Relaxed structures: SnO2

A uniaxial stress strained SnO2 along [001]. Positive strain is tensile. The atoms and the rest of the lattice relaxed, so that the only stress is the imposed one.

SnO2 (P42/mnm), -1% uniaxial strain along [001], relaxed in PBEsol (VASP):
{"group": "P4_2/mnm", "cell": {"a": 4.791, "c": 3.184}, "sites": [["O", "4f", 0.1941, 0.8059, 0.5], ["Sn", "2a", 0, 0, 0]]}

SnO2 (P42/mnm), -1% uniaxial strain along [001], relaxed in AM05 (SIESTA):
{"group": "P4_2/mnm", "cell": {"a": 4.836, "c": 3.229}, "sites": [["O", "4f", 0.1929, 0.8071, 0.5], ["Sn", "2a", 0, 0, 0]]}

SnO2 (P42/mnm), -0.5% uniaxial strain along [001], relaxed in PBEsol (VASP):
{"group": "P4_2/mnm", "cell": {"a": 4.782, "c": 3.201}, "sites": [["O", "4f", 0.1939, 0.8061, 0.5], ["Sn", "2a", 0, 0, 0]]}

SnO2 (P42/mnm), -0.5% uniaxial strain along [001], relaxed in AM05 (SIESTA):
{"group": "P4_2/mnm", "cell": {"a": 4.826, "c": 3.245}, "sites": [["O", "4f", 0.1928, 0.8072, 0.5], ["Sn", "2a", 0, 0, 0]]}

SnO2 (P42/mnm), +0.5% uniaxial strain along [001], relaxed in PBEsol (VASP):
{"group": "P4_2/mnm", "cell": {"a": 4.764, "c": 3.233}, "sites": [["O", "4f", 0.1936, 0.8064, 0.5], ["Sn", "2a", 0, 0, 0]]}

SnO2 (P42/mnm), +0.5% uniaxial strain along [001], relaxed in AM05 (SIESTA):
{"group": "P4_2/mnm", "cell": {"a": 4.808, "c": 3.278}, "sites": [["O", "4f", 0.1924, 0.8076, 0.5], ["Sn", "2a", 0, 0, 0]]}

SnO2 (P42/mnm), +1% uniaxial strain along [001], relaxed in PBEsol (VASP):
{"group": "P4_2/mnm", "cell": {"a": 4.756, "c": 3.249}, "sites": [["O", "4f", 0.1934, 0.8066, 0.5], ["Sn", "2a", 0, 0, 0]]}

SnO2 (P42/mnm), +1% uniaxial strain along [001], relaxed in AM05 (SIESTA):
{"group": "P4_2/mnm", "cell": {"a": 4.799, "c": 3.294}, "sites": [["O", "4f", 0.1923, 0.8077, 0.5], ["Sn", "2a", 0, 0, 0]]}

SnO2 (P42/mnm), +1% uniaxial strain along [001], other dimensions held, relaxed in PBEsol (VASP):
{"group": "P4_2/mnm", "cell": {"a": 4.773, "c": 3.249}, "sites": [["O", "4f", 0.1933, 0.8067, 0.5], ["Sn", "2a", 0, 0, 0]]}

SnO2 (P42/mnm), +1% uniaxial strain along [001], other dimensions held, relaxed in AM05 (SIESTA):
{"group": "P4_2/mnm", "cell": {"a": 4.817, "c": 3.294}, "sites": [["O", "4f", 0.1922, 0.8078, 0.5], ["Sn", "2a", 0, 0, 0]]}
